Relaxed structures: CuSiO3

In CuSiO3, one Si atom in 6 was replaced by Fe, Sn or Bi. All runs used one cell of 30 atoms, in which the atoms and the lattice relaxed.

CuSiO3 (started in Pmma), spin-polarized, not the ground state, relaxed in BEEF-vdW (VASP):
{"group": "P2_1/m", "cell": {"a": 2.872, "b": 9.09, "c": 4.953, "beta": 90.03}, "sites": [["Cu", "2a", 0, 0, 0], ["O", "2e", 0.0005, 0.75, 0.5459], ["O", "4f", 0.4998, 0.0997, 0.8086], ["Si", "2e", 0.4997, 0.25, 0.6279]]}

Fe substituting for Si in CuSiO3 (Pmma), 1 in 6, spin-polarized, not the ground state, relaxed in r2SCAN+rVV10 (our DFT code):
30
Lattice="0 2.8541 4.673 0 -5.7241 4.6822 8.3444 0 0" pbc="T T T"
O 6.258 -0.011 1.88
Si 2.086 -1.44 1.957
Si 6.258 -1.438 2.724
Si 6.258 1.424 2.719
O 2.086 -2.862 2.771
O 2.086 -0.218 3.016
O 4.92 -4.282 3.614
O 7.596 -4.282 3.614
O 4.922 -1.445 3.646
O 7.594 -1.445 3.646
O 4.918 1.426 3.638
O 7.599 1.426 3.638
Cu 0.065 -0.009 4.625
Cu 4.108 -0.009 4.625
Cu 0 -2.869 4.656
Cu 4.173 -2.869 4.656
O 0.61 -4.285 5.681
O 3.562 -4.285 5.681
O 0.756 -1.46 5.682
O 3.416 -1.46 5.682
O 0.762 1.44 5.67
O 3.41 1.44 5.67
O 6.258 -2.871 6.543
O 6.258 -0.002 6.528
Si 2.086 -1.435 6.637
Fe 2.086 -4.295 6.802
Si 6.258 -1.433 7.374
O 2.086 -2.652 7.698
Cu 0.032 -2.86 9.306
Cu 4.14 -2.86 9.306

Fe substituting for Si in CuSiO3 (Pmma), 1 in 6, spin-polarized, not the ground state, relaxed in rVV10 (our DFT code) (doubtful):
30
Lattice="0 2.9111 4.6766 0 -5.8395 4.6865 8.6659 0 0" pbc="T T T"
Si 2.166 -1.474 1.904
O 6.499 -0.009 1.901
O 2.166 -2.915 2.729
Si 6.499 -1.466 2.755
Si 6.499 1.449 2.754
O 2.166 -0.207 2.941
O 5.142 -4.376 3.692
O 7.857 -4.376 3.692
O 5.135 -1.472 3.66
O 7.863 -1.472 3.66
O 5.129 1.454 3.651
O 7.869 1.454 3.651
Cu 0.048 -0.012 4.625
Cu 4.285 -0.012 4.625
Cu 4.337 -2.927 4.673
Cu 8.662 -2.927 4.673
O 0.815 1.467 5.637
O 3.518 1.467 5.637
O 0.743 -4.374 5.658
O 3.59 -4.374 5.658
O 0.804 -1.483 5.662
O 3.529 -1.483 5.662
O 6.499 -2.922 6.596
Si 2.166 -1.451 6.591
O 6.499 -0.02 6.586
Fe 2.166 -4.378 6.791
Si 6.499 -1.467 7.44
O 2.166 -2.714 7.632
Cu 0.015 -2.918 9.336
Cu 4.318 -2.918 9.336

Fe substituting for Si in CuSiO3 (Pmma), 1 in 6, spin-polarized, not the ground state, relaxed in BEEF-vdW (VASP) (doubtful):
30
Lattice="0 2.9078 4.8892 0 -5.841 4.9044 9.1278 0 0" pbc="T T T"
Si 2.282 -1.473 1.801
O 6.846 -0.014 2.223
O 2.282 -2.911 2.609
O 2.282 -0.21 2.832
Si 6.846 -1.469 3.066
Si 6.846 1.445 3.061
O 5.471 1.451 3.948
O 8.221 1.451 3.948
O 5.482 -4.381 3.994
O 8.21 -4.381 3.994
O 5.475 -1.473 3.958
O 8.217 -1.473 3.958
Cu 0.038 -0.012 4.838
Cu 4.526 -0.012 4.838
Cu 4.572 -2.93 4.893
Cu 9.119 -2.93 4.893
O 0.823 -4.378 5.819
O 3.741 -4.378 5.819
O 0.917 -1.484 5.778
O 3.646 -1.484 5.778
O 0.926 1.466 5.753
O 3.638 1.466 5.753
Si 2.282 -1.449 6.702
Fe 2.282 -4.378 6.927
O 6.846 -2.929 7.134
O 6.846 -0.028 7.126
O 2.282 -2.707 7.738
Si 6.846 -1.475 7.966
Cu 0 -2.924 9.775
Cu 4.564 -2.924 9.775

Sn substituting for Si in CuSiO3 (Pmma), 1 in 6, spin-polarized, not the ground state, relaxed in r2SCAN+rVV10 (our DFT code):
30
Lattice="0 2.8829 4.7765 0 -5.7777 4.7839 8.2816 0 0" pbc="T T T"
O 6.211 -0.014 1.934
Si 2.07 -1.493 1.96
O 2.07 -2.882 2.815
Si 6.211 -1.445 2.79
Si 6.211 1.432 2.768
O 2.07 -0.281 3.072
O 4.875 -4.328 3.669
O 7.547 -4.328 3.669
O 4.878 -1.438 3.708
O 7.545 -1.438 3.708
O 4.869 1.423 3.695
O 7.554 1.423 3.695
Cu 4.177 -2.885 4.74
Cu 8.245 -2.885 4.74
Cu 0.004 -0.015 4.768
Cu 4.137 -0.015 4.768
O 0.498 -4.33 5.833
O 3.642 -4.33 5.833
O 0.741 -1.466 5.818
O 3.4 -1.466 5.818
O 0.75 1.453 5.79
O 3.391 1.453 5.79
O 6.211 -2.901 6.716
Si 2.07 -1.397 6.747
O 6.211 0.004 6.704
Sn 2.07 -4.328 6.955
Si 6.211 -1.448 7.542
O 2.07 -2.604 7.869
Cu 4.193 -2.892 9.525
Cu 8.229 -2.892 9.525

Sn substituting for Si in CuSiO3 (Pmma), 1 in 6, spin-polarized, not the ground state, relaxed in rVV10 (our DFT code):
30
Lattice="0 2.9282 4.863 0 -5.8711 4.8722 8.4504 0 0" pbc="T T T"
Si 2.113 -1.518 1.967
O 6.338 -0.015 2.008
O 2.113 -2.928 2.822
Si 6.338 1.454 2.843
Si 6.338 -1.469 2.867
O 2.113 -0.294 3.092
O 4.976 -4.399 3.744
O 7.699 -4.399 3.744
O 4.981 -1.463 3.783
O 7.695 -1.463 3.783
O 4.973 1.446 3.77
O 7.703 1.446 3.77
Cu 4.266 -2.932 4.829
Cu 8.409 -2.932 4.829
Cu 0.004 -0.016 4.851
Cu 4.221 -0.016 4.851
O 0.761 -1.49 5.911
O 3.465 -1.49 5.911
O 0.77 1.474 5.882
O 3.455 1.474 5.882
O 0.479 -4.4 5.951
O 3.747 -4.4 5.951
Si 2.113 -1.419 6.842
O 6.338 -2.949 6.879
O 6.338 0.002 6.867
Sn 2.113 -4.398 7.054
Si 6.338 -1.473 7.706
O 2.113 -2.637 7.978
Cu 4.28 -2.941 9.7
Cu 8.396 -2.941 9.7

Sn substituting for Si in CuSiO3 (Pmma), 1 in 6, spin-polarized, not the ground state, relaxed in BEEF-vdW (VASP) (doubtful):
30
Lattice="0 2.9251 4.9692 0 -5.8967 4.9977 9.1598 0 0" pbc="T T T"
Si 2.29 -1.519 1.827
O 6.87 -0.029 2.265
O 2.29 -2.928 2.669
O 2.29 -0.286 2.928
Si 6.87 -1.481 3.121
Si 6.87 1.436 3.1
O 5.505 -4.423 4.042
O 8.235 -4.423 4.042
O 5.499 -1.465 4.017
O 8.24 -1.465 4.017
O 5.493 1.422 3.995
O 8.247 1.422 3.995
Cu 0.019 -0.024 4.946
Cu 4.561 -0.024 4.946
Cu 4.653 2.888 4.948
Cu 9.087 2.888 4.948
Cu 4.641 -2.915 4.965
Cu 9.099 -2.915 4.965
O 0.657 -4.421 5.904
O 3.923 -4.421 5.904
O 0.927 -1.493 5.898
O 3.653 -1.493 5.898
O 0.94 1.462 5.854
O 3.64 1.462 5.854
Si 2.29 -1.428 6.82
Sn 2.29 -4.413 7.012
O 6.87 -2.981 7.287
O 6.87 -0.031 7.271
O 2.29 -2.651 7.933
Si 6.87 -1.503 8.101

Bi substituting for Si in CuSiO3 (Pmma), 1 in 6, spin-polarized, not the ground state, relaxed in r2SCAN+rVV10 (our DFT code):
30
Lattice="0 2.9191 4.7588 0 -5.8577 4.7696 8.3397 0 0" pbc="T T T"
Si 2.085 -1.53 1.919
O 6.255 -0.017 1.944
O 2.085 -2.917 2.748
Si 6.255 -1.468 2.785
Si 6.255 1.446 2.763
O 2.085 -0.461 3.152
O 4.917 -4.386 3.662
O 7.592 -4.386 3.662
O 4.92 -1.462 3.7
O 7.59 -1.462 3.7
O 4.91 1.436 3.687
O 7.6 1.436 3.687
Cu 4.194 -2.931 4.698
Cu 8.316 -2.931 4.698
Cu 0.006 -0.027 4.742
Cu 4.164 -0.027 4.742
O 0.766 1.477 5.726
O 3.404 1.477 5.726
O 0.523 -4.387 5.767
O 3.647 -4.387 5.767
O 0.749 -1.504 5.777
O 3.421 -1.504 5.777
O 6.255 -2.947 6.716
Si 2.085 -1.399 6.7
O 6.255 -0.002 6.697
Bi 2.085 -4.381 7.093
Si 6.255 -1.472 7.517
O 2.085 -2.452 7.952
Cu 4.221 -2.926 9.474
Cu 8.288 -2.926 9.474

Bi substituting for Si in CuSiO3 (Pmma), 1 in 6, spin-polarized, not the ground state, relaxed in rVV10 (our DFT code):
30
Lattice="0 2.966 4.8459 0 -5.9837 4.8764 8.4656 0 0" pbc="T T T"
Si 2.116 -1.563 1.944
O 6.349 -0.029 2.036
O 2.116 -2.983 2.736
Si 6.349 1.466 2.844
Si 6.349 -1.507 2.87
O 2.116 -0.529 3.2
O 4.989 -4.476 3.754
O 7.71 -4.476 3.754
O 4.992 -1.507 3.791
O 7.706 -1.507 3.791
O 4.98 1.46 3.769
O 7.719 1.46 3.769
Cu 4.255 -3.002 4.793
Cu 8.444 -3.002 4.793
Cu 0.023 -0.037 4.821
Cu 4.21 -0.037 4.821
O 0.777 1.497 5.816
O 3.455 1.497 5.816
O 0.514 -4.471 5.866
O 3.719 -4.471 5.866
O 0.755 -1.551 5.869
O 3.478 -1.551 5.869
Si 2.116 -1.45 6.809
O 6.349 -3.024 6.907
O 6.349 -0.022 6.874
Bi 2.116 -4.485 7.276
Si 6.349 -1.518 7.691
O 2.116 -2.468 8.082
Cu 4.273 -2.998 9.665
Cu 8.425 -2.998 9.665
